Relaxed structures: K2Al2O3F2

In K2Al2O3F2, one O atom in 12 (4-fold site) was replaced by P or S. All runs used one cell of 36 atoms, in which the atoms and the lattice relaxed.

P substituting for O (4-fold site) in K2Al2O3F2 (C2/m), 1 in 12, spin-polarized, relaxed in HSE06:
36
Lattice="0 -8.3805 0 -5.6964 4.1902 -6.3205 5.8482 -4.1902 -6.2066" pbc="T T T"
K -0.927 0.047 -10.901
F 1.723 -1.591 -10.261
F 1.575 -6.761 -10.173
F -1.7 -6.571 -9.009
F -1.218 -1.358 -8.479
K 1.937 -4.278 -8.356
K -3.63 -0.032 -8.282
K 1.372 -8.835 -7.984
O -1.529 -4.068 -7.983
O 4.26 -8.367 -7.551
Al -1.616 -5.715 -7.501
Al -1.375 -2.534 -7.197
Al 4.398 -10.035 -7.074
Al 4.39 -6.72 -7.008
O -2.977 -6.151 -6.554
P 0.076 -6.662 -6.264
O 0.076 -2.366 -6.264
O -2.792 -2.14 -6.273
O 2.944 -2.14 -6.255
O 3.129 -6.151 -5.973
Al -4.246 -1.655 -5.453
Al -4.238 1.66 -5.519
Al 1.527 -2.534 -5.33
Al 1.768 -5.715 -5.026
O -4.108 0.014 -4.976
O 1.681 -4.068 -4.544
K -1.22 -0.455 -4.543
K 3.781 -8.413 -4.246
K -1.785 -4.278 -4.172
F 1.37 -1.358 -4.049
F 1.852 -6.571 -3.518
F -1.423 -6.761 -2.354
F -1.571 -1.591 -2.266
K 1.079 -8.334 -1.626
O 0 -6.259 0
O 0 -2.1 0

P substituting for O (4-fold site) in K2Al2O3F2 (C2/m), 1 in 12, spin-polarized, relaxed in PBEsol:
36
Lattice="0 -8.3311 0 -5.676 4.1655 -6.2647 5.8258 -4.1655 -6.1505" pbc="T T T"
K -0.944 0.044 -10.813
F 1.727 -1.555 -10.139
F 1.563 -6.754 -10.039
F -1.715 -6.547 -8.975
F -1.214 -1.305 -8.424
K 1.917 -4.262 -8.249
K -3.608 -0.041 -8.17
O -1.515 -4.036 -7.97
K 1.381 -8.77 -7.9
O 4.255 -8.322 -7.527
Al -1.588 -5.685 -7.465
Al -1.368 -2.507 -7.158
Al 4.388 -9.996 -7.04
Al 4.372 -6.674 -6.969
O -2.945 -6.119 -6.488
P 0.075 -6.637 -6.208
O 0.075 -2.339 -6.208
O -2.783 -2.136 -6.211
O 2.933 -2.136 -6.204
O 3.095 -6.119 -5.927
Al -4.238 -1.665 -5.375
Al -4.222 1.657 -5.447
Al 1.518 -2.507 -5.258
Al 1.738 -5.685 -4.951
O -4.105 0.009 -4.888
K -1.231 -0.439 -4.516
O 1.665 -4.036 -4.446
K 3.757 -8.372 -4.245
K -1.767 -4.262 -4.166
F 1.364 -1.305 -3.992
F 1.865 -6.547 -3.44
F -1.413 -6.754 -2.376
F -1.577 -1.555 -2.276
K 1.094 -8.287 -1.602
O 0 -6.256 0
O 0 -2.059 0

P substituting for O (4-fold site) in K2Al2O3F2 (C2/m), 1 in 12, spin-polarized, relaxed in r2SCAN:
36
Lattice="0 -8.3145 0 -5.672 4.1572 -6.266 5.8132 -4.1572 -6.144" pbc="T T T"
K -0.934 0.034 -10.786
F 1.702 -1.57 -10.134
F 1.548 -6.742 -10.039
F -1.732 -6.532 -8.962
F -1.227 -1.307 -8.415
K 1.915 -4.22 -8.241
K -3.644 -0.041 -8.167
O -1.502 -4.03 -7.955
K 1.378 -8.742 -7.912
O 4.234 -8.311 -7.502
Al -1.602 -5.673 -7.458
Al -1.369 -2.503 -7.152
Al 4.374 -9.981 -7.029
Al 4.359 -6.664 -6.959
O -2.954 -6.087 -6.482
P 0.071 -6.61 -6.205
O 0.071 -2.333 -6.205
O -2.784 -2.148 -6.208
O 2.925 -2.148 -6.202
O 3.095 -6.087 -5.928
Al -4.218 1.651 -5.451
Al -4.233 -1.666 -5.381
Al 1.51 -2.503 -5.258
Al 1.743 -5.673 -4.952
O -4.093 0.004 -4.908
O 1.643 -4.03 -4.455
K -1.237 -0.428 -4.498
K 3.786 -8.356 -4.243
K -1.773 -4.22 -4.169
F 1.368 -1.307 -3.995
F 1.873 -6.532 -3.448
F -1.407 -6.742 -2.371
F -1.561 -1.57 -2.276
K 1.075 -8.28 -1.624
O 0 -6.23 0
O 0 -2.085 0

S substituting for O (4-fold site) in K2Al2O3F2 (C2/m), 1 in 12, relaxed in HSE06:
36
Lattice="-0.0229 -8.3883 0.362 -5.4446 4.4534 -6.7352 5.6432 -3.9079 -6.3013" pbc="T T T"
K -0.701 0.636 -11.28
F 1.743 -0.818 -10.845
K -1.339 -3.617 -10.608
F 1.754 -6.052 -10.466
K -3.38 0.123 -8.832
F -1.131 -6.645 -8.578
F -0.874 -1.416 -8.59
K 1.854 -3.883 -8.537
O -1.42 -3.99 -7.88
K 1.151 -8.126 -7.736
O 4.118 -8.154 -7.607
Al -1.608 -5.594 -7.278
Al -1.378 -2.376 -7.224
O -3.193 2.347 -7.207
Al 4.158 -6.491 -7.108
Al 4.084 -9.753 -6.93
O 2.577 -5.856 -6.77
O -2.964 -1.814 -6.792
O 2.503 -1.766 -6.772
O -0.226 -2.153 -5.954
O 5.243 -6.122 -5.821
Al -4.187 1.947 -5.833
O 5.31 -10.039 -5.725
Al -4.164 -1.277 -5.664
S -0.369 -6.156 -5.513
Al 1.446 -2.238 -5.481
Al 1.726 -5.416 -5.34
O -3.953 0.367 -5.135
O 1.891 -3.781 -4.816
K -1.218 -0.207 -4.441
F 1.621 -1.076 -4.196
K -1.705 -3.819 -3.985
F 2.285 -6.285 -3.949
F -1.001 -1.739 -2.263
F -1.238 -6.985 -1.913
K 1.061 -8.365 -1.409

S substituting for O (4-fold site) in K2Al2O3F2 (C2/m), 1 in 12, relaxed in PBEsol:
36
Lattice="-0.0128 -8.3436 0.3215 -5.4249 4.407 -6.6571 5.6126 -3.9226 -6.256" pbc="T T T"
K -0.713 0.549 -11.152
F 1.748 -0.858 -10.717
K -1.334 -3.659 -10.559
F 1.757 -6.113 -10.358
K -3.381 0.103 -8.741
F -1.112 -6.652 -8.55
K 1.802 -3.891 -8.473
F -0.862 -1.378 -8.529
O -1.378 -3.985 -7.876
K 1.166 -8.083 -7.727
O 4.123 -8.148 -7.602
Al -1.589 -5.589 -7.252
Al -1.372 -2.375 -7.185
O -3.204 2.324 -7.157
Al 4.15 -6.487 -7.071
Al 4.064 -9.753 -6.923
O 2.552 -5.859 -6.75
O -2.98 -1.842 -6.767
O 2.445 -1.797 -6.773
O -0.259 -2.172 -5.867
Al -4.164 1.917 -5.752
O 5.253 -10.039 -5.67
O 5.196 -6.136 -5.738
Al -4.155 -1.313 -5.599
S -0.385 -6.16 -5.469
Al 1.431 -2.251 -5.434
Al 1.714 -5.428 -5.297
O -3.92 0.331 -5.05
O 1.895 -3.791 -4.753
K -1.239 -0.238 -4.393
F 1.64 -1.068 -4.165
K -1.676 -3.809 -3.978
F 2.266 -6.304 -3.895
F -0.946 -1.711 -2.261
F -1.201 -6.976 -1.946
K 1.089 -8.3 -1.476

S substituting for O (4-fold site) in K2Al2O3F2 (C2/m), 1 in 12, relaxed in r2SCAN:
36
Lattice="0.0064 -8.2982 0.1621 -5.5013 4.276 -6.4609 5.6878 -4.0324 -6.2184" pbc="T T T"
O -0.195 -1.967 -12.196
K -0.76 0.238 -10.874
K -1.425 -3.978 -10.506
F 1.772 -1.172 -10.448
F 1.722 -6.385 -10.196
F -1.229 -6.63 -8.623
K -3.523 0.036 -8.56
F -0.963 -1.362 -8.464
K 1.865 -3.958 -8.377
K 1.217 -8.132 -7.811
O -1.417 -4.017 -7.844
O 4.315 -8.226 -7.639
Al -1.631 -5.627 -7.267
Al 4.258 -6.59 -7.057
Al -1.367 -2.425 -7.144
Al 4.194 -9.838 -7.007
O -3.234 2.245 -6.933
O 2.659 -6.034 -6.669
O -2.926 -1.938 -6.558
O 2.576 -1.832 -6.613
O -0.165 -2.245 -5.913
O 5.427 -10.206 -5.831
S -0.338 -6.24 -5.566
Al -4.222 1.786 -5.574
Al -4.192 -1.465 -5.478
Al 1.482 -2.354 -5.38
Al 1.758 -5.566 -5.277
O -4.003 0.178 -4.936
O 1.918 -3.924 -4.775
K -1.287 -0.363 -4.397
K -1.707 -3.894 -4.044
F 1.623 -1.257 -4.036
F 2.229 -6.43 -3.844
F -0.966 -1.656 -2.253
F -1.27 -6.928 -2.104
K 1.098 -8.175 -1.638
